Relaxed structures: Zr3HfO8

A uniaxial stress strained Zr3HfO8 along [100]. Positive strain is tensile. Indices refer to the conventional cell of the ordered crystal (Amm2). On the tetragonal axes of the simpler crystal in which Hf and Zr aren't told apart, [100] is of the type <100>. The atoms and the rest of the lattice relaxed, so that the only stress is the imposed one.

Zr3HfO8 (Amm2), -1% uniaxial strain along [100], relaxed in PBE (VASP):
{"group": "Amm2", "cell": {"a": 3.579, "b": 7.271, "c": 10.545}, "sites": [["Hf", "2b", 0.5, 0, 0.4998], ["O", "2a", 0, 0, 0.0979], ["O", "2a", 0, 0, 0.3475], ["O", "2a", 0, 0, 0.5958], ["O", "2a", 0, 0, 0.8471], ["O", "4e", 0.5, 0.2476, 0.6522], ["O", "4e", 0.5, 0.2485, 0.4037], ["Zr", "2b", 0.5, 0, 0.9988], ["Zr", "4d", 0, 0.2498, 0.2506]]}

Zr3HfO8 (Amm2), -2% uniaxial strain along [100], relaxed in PBE (VASP):
{"group": "Amm2", "cell": {"a": 3.543, "b": 7.317, "c": 10.558}, "sites": [["Hf", "2b", 0.5, 0, 0.4988], ["O", "2a", 0, 0, 0.0983], ["O", "2a", 0, 0, 0.3473], ["O", "2a", 0, 0, 0.5961], ["O", "2a", 0, 0, 0.8468], ["O", "4e", 0.5, 0.2479, 0.6519], ["O", "4e", 0.5, 0.2486, 0.404], ["Zr", "2b", 0.5, 0, 0.9982], ["Zr", "4d", 0, 0.2498, 0.2513]]}

Zr3HfO8 (Amm2), -3% uniaxial strain along [100], relaxed in PBE (VASP):
{"group": "Amm2", "cell": {"a": 3.507, "b": 7.365, "c": 10.575}, "sites": [["Hf", "2b", 0.5, 0, 0.4979], ["O", "2a", 0, 0, 0.0986], ["O", "2a", 0, 0, 0.3471], ["O", "2a", 0, 0, 0.5964], ["O", "2a", 0, 0, 0.8465], ["O", "4e", 0.5, 0.2482, 0.6516], ["O", "4e", 0.5, 0.2486, 0.4043], ["Zr", "2b", 0.5, 0, 0.9976], ["Zr", "4d", 0, 0.2499, 0.252]]}

Zr3HfO8 (Amm2), -3% uniaxial strain along [100], other dimensions held, relaxed in PBE (VASP):
{"group": "Amm2", "cell": {"a": 3.507, "b": 7.226, "c": 10.535}, "sites": [["Hf", "2b", 0.5, 0, 0.4991], ["O", "2a", 0, 0, 0.1004], ["O", "2a", 0, 0, 0.3492], ["O", "2a", 0, 0, 0.5982], ["O", "2a", 0, 0, 0.8486], ["O", "4e", 0.5, 0.2479, 0.6498], ["O", "4e", 0.5, 0.2487, 0.4022], ["Zr", "2b", 0.5, 0, 0.9985], ["Zr", "4d", 0, 0.2498, 0.2511]]}
